Computed properties of NaLa2TlSe3S (C2/m)

This crystal was built from NaLa2TlTe4 (P2/m) by replacing Te by Se, then replacing 25% of the Se by S in an ordered pattern, then rearranging the S and Se atoms into a pattern of space group C2/m.

The geometry is from HSE06 (VASP, 450 eV cutoff) under symmetry constraints. Values from r2SCAN (VASP) follow a separate relaxation.

Computing times, on virtual CPUs of a shared Intel Xeon server
Method | k-points | One run
HSE06 (VASP) | 2×2×2 | 8.3 min on 16 CPUs
r2SCAN (VASP) | 4×4×4 | 5.1 min on 16 CPUs
One run is the wall time to compute the 16-atom cell from scratch, at fixed geometry with those k-points, plus any analysis of its bands, orbitals and charges, which differs between methods. Semilocal runs correct the energies, forces and stresses of HSE06 (VASP) for a coarse k-mesh, and a single run's time leaves them out.

Spin-orbit coupling is left out of the properties listed below, though the crystal holds Tl. The formation energy's elemental references include the S8 molecule. The HSE06 k-mesh is coarse, which can put its gap about 0.05 eV off.

The crystal is monoclinic (C2/m). Its primitive cell in fractional coordinates:
a, b, c = 8.728, 8.72, 8.971 Å; α, β, γ = 119.81°, 90°, 120.03°
Na 0.9963 0.9926 0.9946
Na 0.4963 0.9926 0.9946
Se 0.7503 0.502 0.2703
Se 0.2517 0.502 0.2703
Se 0.2423 0.4832 0.719
Se 0.7409 0.4832 0.719
Se 0.7374 0.9747 0.7225
Se 0.2553 0.0105 0.2668
S 0.2303 0.9607 0.6934
S 0.7623 0.0245 0.2958
La 0.9963 0.4926 0.4946
La 0.4963 0.4926 0.4946
La 0.9963 0.9926 0.4946
La 0.4963 0.9926 0.4946
Tl 0.4963 0.4926 0.9946
Tl 0.9963 0.4926 0.9946

Method | Band gap (eV) | Formation energy (eV/atom) | Volume per atom (Å³)
HSE06 | 2.06 | −1.789 | 30.25
r2SCAN | 1.76 | −1.854 | 30.21

In HSE06 the gap is indirect; the valence edge is mainly Se p and Tl s; the conduction edge is mainly La d. PBEsol in the program VASP disagrees on the band gap, giving 1.23 eV.

At 0 K, the machine-learned potential PET-MAD-S 1.6 finds it unstable, with imaginary vibration at the zone centre (down to 39i cm⁻¹). In HSE06 another ordering, of space group Pm, lies 9 meV/atom lower.